Crystal record: Ga4SSe5 (C2/m)

This crystal was derived from In4SSe5 (C2/m) by replacing In by Ga.

The geometry is from r2SCAN (VASP, 450 eV cutoff) under symmetry constraints. Single-point runs followed with the hybrid HSE06 (VASP). Values from PBEsol (VASP) and the machine-learned potential PET-OMAD-S follow a separate relaxation.

Computing times, on virtual CPUs of a shared Intel Xeon server
Method | k-points | One run
r2SCAN (VASP) | 8×4×8 | not given
r2SCAN (GPAW) | 8×4×8 | 7 min on 8 CPUs
PBEsol (VASP) | 8×4×8 | not given
r2SCAN-L (VASP) | 8×4×8 | not given
HSE06 (VASP) | 8×4×8 | not given
PET-OMAD-S | n/a | under 1 s on 1 CPU
One run is the wall time to compute the 10-atom cell from scratch, at fixed geometry with those k-points, plus any analysis of its bands, orbitals and charges, which differs between methods. HSE06 (VASP) takes its exact exchange from every second k-point along each axis.

A machine-learned potential finds that this structure, once disturbed, distorts and gains at least 111 meV per atom. The formation energy's elemental references include the S8 molecule. HSE06 tends to make a metal's bands too wide and its moments too large, so a GGA is often nearer to measurement. The density of states is a broadened average over interpolated bands, and can be 20% or more from the value at the Fermi level itself.

Monoclinic, C2/m (No. 12), with a = 16.001 Å, b = 3.695 Å, c = 7.586 Å, β = 105.5°
S 2c (0, 0, 1/2)
Se 2a (0, 0, 0), 4i (0.3375, 0, 0.166), 4i (0.3400, 0, 0.634)
Ga 4i (0.1631, 0, 0.606), 4i (0.4965, 0, 0.238)

Formation energy (eV/atom): r2SCAN gives −0.457, PBEsol gives −0.387, PET-OMAD-S gives −0.387
Volume per atom (Å³): r2SCAN gives 21.61, PBEsol gives 20.94, PET-OMAD-S gives 21.06
Bulk modulus (GPa): PET-OMAD-S gives 40
Density of states at E_F (states/eV per atom): r2SCAN gives 0.10, HSE06 gives 0.04, PBEsol gives 0.23

It has no band gap in r2SCAN, and the states at the Fermi level are mainly Se p. It has none in HSE06 either.

At 0 K, PET-OMAD-S finds it unstable, with imaginary vibration at the zone centre (down to 79i cm⁻¹).